Relaxed structures: In2O3

In In2O3, every In atom was replaced by Al, Sc, Ga or Y. Each began in the structure of In2O3, and the atoms and the lattice relaxed within its symmetry.

Al2O3 (Pbca), relaxed in r2SCAN:
{"group": "Pbca", "cell": {"a": 4.782, "b": 5.042, "c": 13.955}, "sites": [["Al", "8c", 0.0003, 0.1834, 0.0731], ["Al", "8c", 0.0024, 0.2455, 0.3216], ["O", "8c", 0.1433, 0.1164, 0.2033], ["O", "8c", 0.1532, 0.6649, 0.5498], ["O", "8c", 0.1976, 0.5385, 0.8766]]}

Al2O3 (Pbca), relaxed in PBEsol:
{"group": "Pbca", "cell": {"a": 4.796, "b": 5.051, "c": 13.987}, "sites": [["Al", "8c", 0.0003, 0.1843, 0.073], ["Al", "8c", 0.0024, 0.2465, 0.3213], ["O", "8c", 0.143, 0.1163, 0.2032], ["O", "8c", 0.1529, 0.6647, 0.5499], ["O", "8c", 0.1979, 0.5376, 0.8766]]}

Sc2O3 (Pbca), relaxed in r2SCAN:
{"group": "Pbca", "cell": {"a": 5.332, "b": 5.557, "c": 15.486}, "sites": [["O", "8c", 0.1456, 0.1201, 0.2019], ["O", "8c", 0.146, 0.6624, 0.5515], ["O", "8c", 0.2024, 0.5261, 0.8754], ["Sc", "8c", 0.0019, 0.1987, 0.0715], ["Sc", "8c", 0.0043, 0.2455, 0.8187]]}

Sc2O3 (Pbca), relaxed in PBEsol:
{"group": "Pbca", "cell": {"a": 5.309, "b": 5.527, "c": 15.413}, "sites": [["O", "8c", 0.1453, 0.6622, 0.5516], ["O", "8c", 0.1458, 0.1205, 0.2018], ["O", "8c", 0.2029, 0.5251, 0.8753], ["Sc", "8c", 0.002, 0.1998, 0.0714], ["Sc", "8c", 0.0045, 0.2444, 0.8185]]}

Ga2O3 (Pbca), relaxed in r2SCAN:
{"group": "Pbca", "cell": {"a": 4.993, "b": 5.225, "c": 14.596}, "sites": [["Ga", "8c", 0.001, 0.193, 0.0713], ["Ga", "8c", 0.0038, 0.2474, 0.3193], ["O", "8c", 0.1437, 0.1192, 0.2029], ["O", "8c", 0.1511, 0.6631, 0.5502], ["O", "8c", 0.2007, 0.5351, 0.8758]]}

Ga2O3 (Pbca), relaxed in PBEsol:
{"group": "Pbca", "cell": {"a": 5.009, "b": 5.233, "c": 14.623}, "sites": [["Ga", "8c", 0.001, 0.1943, 0.0712], ["Ga", "8c", 0.0036, 0.2483, 0.3191], ["O", "8c", 0.1431, 0.1196, 0.2027], ["O", "8c", 0.1505, 0.6628, 0.5505], ["O", "8c", 0.2013, 0.5339, 0.8757]]}

Y2O3 (Pbca), relaxed in r2SCAN:
{"group": "Pbca", "cell": {"a": 5.775, "b": 5.945, "c": 16.665}, "sites": [["O", "8c", 0.1421, 0.6577, 0.5528], ["O", "8c", 0.1448, 0.1248, 0.2005], ["O", "8c", 0.2075, 0.5184, 0.875], ["Y", "8c", 0.0022, 0.2079, 0.0705], ["Y", "8c", 0.005, 0.2391, 0.8176]]}

Y2O3 (Pbca), relaxed in PBEsol:
{"group": "Pbca", "cell": {"a": 5.742, "b": 5.903, "c": 16.562}, "sites": [["O", "8c", 0.1414, 0.6574, 0.5529], ["O", "8c", 0.1449, 0.1255, 0.2002], ["O", "8c", 0.2082, 0.5175, 0.8749], ["Y", "8c", 0.0024, 0.209, 0.0704], ["Y", "8c", 0.0051, 0.2382, 0.8175]]}

Y2O3 (Pbca), held on the lattice of In2O3, relaxed in r2SCAN:
{"group": "Pbca", "cell": {"a": 5.515, "b": 5.701, "c": 15.947}, "sites": [["O", "8c", 0.1351, 0.6482, 0.5538], ["O", "8c", 0.1521, 0.1364, 0.1995], ["O", "8c", 0.2039, 0.002, 0.3759], ["Y", "8c", 0.0047, 0.226, 0.0682], ["Y", "8c", 0.0113, 0.2158, 0.8148]]}

Y2O3 (Pbca), held on the lattice of In2O3, relaxed in PBEsol:
{"group": "Pbca", "cell": {"a": 5.52, "b": 5.697, "c": 15.944}, "sites": [["O", "8c", 0.1355, 0.6489, 0.5538], ["O", "8c", 0.1508, 0.1358, 0.1994], ["O", "8c", 0.2051, 0.0003, 0.3758], ["Y", "8c", 0.0044, 0.2248, 0.0684], ["Y", "8c", 0.0103, 0.2181, 0.815]]}
